Relaxed structures: WIrCo2

Biaxial strain was applied to WIrCo2 in the (010) plane. Positive strain is tensile. Indices refer to the conventional cell of the ordered crystal (Cmcm). On the hexagonal axes of the simpler crystal in which Co and W aren't told apart, (010) is of the type {10-10}. The atoms and the rest of the lattice relaxed, so that the only stress is the imposed one.

WIrCo2 (Cmcm), -1.6% biaxial strain in the (010) plane, spin-polarized, relaxed in PBEsol (VASP):
{"group": "Cmcm", "cell": {"a": 5.207, "b": 9.054, "c": 4.084}, "sites": [["Co", "8g", 0.2484, 0.0789, 0.75], ["Ir", "4c", 0, 0.3393, 0.75], ["W", "4c", 0, 0.1607, 0.25]]}

WIrCo2 (Cmcm), -0.8% biaxial strain in the (010) plane, spin-polarized, relaxed in PBEsol (VASP):
{"group": "Cmcm", "cell": {"a": 5.25, "b": 8.998, "c": 4.117}, "sites": [["Co", "8g", 0.248, 0.0794, 0.25], ["Ir", "4c", 0, 0.3395, 0.25], ["W", "4c", 0, 0.1609, 0.75]]}

WIrCo2 (Cmcm), +0.8% biaxial strain in the (010) plane, spin-polarized, relaxed in PBEsol (VASP):
{"group": "Cmcm", "cell": {"a": 5.334, "b": 8.893, "c": 4.184}, "sites": [["Co", "8g", 0.247, 0.0803, 0.25], ["Ir", "4c", 0, 0.3401, 0.25], ["W", "4c", 0, 0.1613, 0.75]]}

WIrCo2 (Cmcm), +1.6% biaxial strain in the (010) plane, spin-polarized, relaxed in PBEsol (VASP):
{"group": "Cmcm", "cell": {"a": 5.377, "b": 8.844, "c": 4.217}, "sites": [["Co", "8g", 0.2463, 0.0807, 0.25], ["Ir", "4c", 0, 0.3405, 0.25], ["W", "4c", 0, 0.1616, 0.75]]}

WIrCo2 (Cmcm), +1.6% biaxial strain in the (010) plane, other dimensions held, spin-polarized, relaxed in PBEsol (VASP):
{"group": "Cmcm", "cell": {"a": 5.377, "b": 8.944, "c": 4.217}, "sites": [["Co", "8g", 0.2466, 0.0801, 0.25], ["Ir", "4c", 0, 0.3398, 0.25], ["W", "4c", 0, 0.1615, 0.75]]}
